Relaxed structures: LiCu2Cd

Films of LiCu2Cd with (10-10) faces were cut to different thicknesses. Each has the bulk's composition, and bare surfaces. Indices refer to the conventional cell of the ordered crystal (P63/mmc). The in-plane lattice was held at the bulk's, and all atoms relaxed.

The (10-10) surface of LiCu2Cd (P63/mmc), 3.7 Å film, relaxed in PBEsol (Quantum ESPRESSO):
8
Lattice="4.2202 0 0 0 7.5817 0 0 0 15.4428" pbc="T T F"
Cd 0 1.895 6.398
Cu 0 4.498 6.674
Cu 0 6.875 6.674
Li 2.11 0 7.721
Li 2.11 3.791 7.721
Cu 0 0.707 8.769
Cu 0 3.084 8.769
Cd 0 5.686 9.045

The (10-10) surface of LiCu2Cd (P63/mmc), 7.3 Å film, relaxed in PBEsol (Quantum ESPRESSO):
16
Lattice="4.2202 0 0 0 7.5817 0 0 0 19.107" pbc="T T F"
Cd 0 1.895 6.57
Cu 0 4.5 6.711
Cu 0 6.872 6.711
Li 2.11 0.004 7.672
Li 2.11 3.787 7.672
Cu 0 0.66 8.95
Cu 0 3.131 8.95
Cd 0 5.686 9.088
Cd 2.11 1.895 10.019
Cu 2.11 4.45 10.157
Cu 2.11 6.922 10.157
Li 0 3.794 11.435
Li 0 7.578 11.435
Cu 2.11 0.709 12.396
Cu 2.11 3.082 12.396
Cd 2.11 5.686 12.538

The (10-10) surface of LiCu2Cd (P63/mmc), 11.0 Å film, relaxed in PBEsol (Quantum ESPRESSO):
24
Lattice="4.2202 0 0 0 7.5817 0 0 0 22.7712" pbc="T T F"
Cd 0 1.895 6.586
Cu 0 4.496 6.749
Cu 0 6.877 6.749
Li 2.11 0.022 7.717
Li 2.11 3.768 7.717
Cu 0 0.671 8.954
Cu 0 3.12 8.954
Cd 0 5.686 9.104
Cd 2.11 1.895 10.136
Cu 2.11 4.464 10.206
Cu 2.11 6.908 10.206
Li 0 0 11.386
Li 0 3.791 11.386
Cu 2.11 0.674 12.565
Cu 2.11 3.117 12.565
Cd 2.11 5.686 12.635
Cd 0 1.895 13.667
Cu 0 4.461 13.817
Cu 0 6.911 13.817
Li 2.11 3.813 15.055
Li 2.11 7.559 15.055
Cu 0 0.705 16.023
Cu 0 3.086 16.023
Cd 0 5.686 16.186
